Computed properties of Sc5HfZn6 (Cmmm)

The starting structure is a calculated one from the Alexandria database (agm006102441).

How was it computed?
The geometry is from r2SCAN (our DFT code, 500 eV cutoff) under symmetry constraints. Single-point runs followed with the hybrid HSE06 (our DFT code). Values from PBEsol (our DFT code) follow a separate relaxation.

Computing times, on virtual CPUs of a shared Intel Xeon server
Method | k-points | One run
r2SCAN (our DFT code) | 7×7×5 | 2.5 min on 1 CPU
r2SCAN (VASP) | 7×7×5 | not given
PBEsol (our DFT code) | 7×7×5 | 73 s on 1 CPU
r2SCAN+SOC (our DFT code) | 7×7×5 | 2 min on 4 CPUs
mBEEF (VASP) | 7×7×5 | not given
HSE06 (our DFT code) | 7×7×5 | 68 s on 12 CPUs
One run is the wall time to compute the 12-atom cell from scratch, at fixed geometry with those k-points, plus any analysis of its bands, orbitals and charges, which differs between methods.

HSE06 tends to make a metal's bands too wide and its moments too large, so a GGA is often nearer to measurement. The density of states is a broadened average over interpolated bands, and can be 20% or more from the value at the Fermi level itself.

Where are the atoms?
The crystal is orthorhombic (Cmmm). Its primitive cell in POSCAR format:
Sc5HfZn6
1.0
2.3467 -7.0584 0
2.3467 7.0584 0
0 0 6.6345
Sc Zn Hf
5 6 1
Direct
0 0 0
0.6683 0.3317 0
0.3317 0.6683 0
0.6669 0.3331 0.5
0.3331 0.6669 0.5
0.5 0.5 0.2506
0.5 0.5 0.7494
0.8353 0.1647 0.252
0.1647 0.8353 0.748
0.1647 0.8353 0.252
0.8353 0.1647 0.748
0 0 0.5

What is known of its stability?
At 0 K, PBEsol finds no imaginary vibration at the zone centre.

What does the calculation predict?
Formation energy (eV/atom): r2SCAN gives −0.379, PBEsol gives −0.346
Volume per atom (Å³): r2SCAN gives 18.32, PBEsol gives 17.85
Bulk modulus (GPa): PBEsol gives 90
Density of states within 0.4 eV of E_F (states/eV per atom): r2SCAN gives 0.74, HSE06 gives 0.56, PBEsol gives 0.85
Shear modulus (GPa): PBEsol gives 49
Debye temperature from elasticity (K): PBEsol gives 358

It has no band gap in r2SCAN, and the states at the Fermi level are mainly Sc d. It has none in HSE06 either.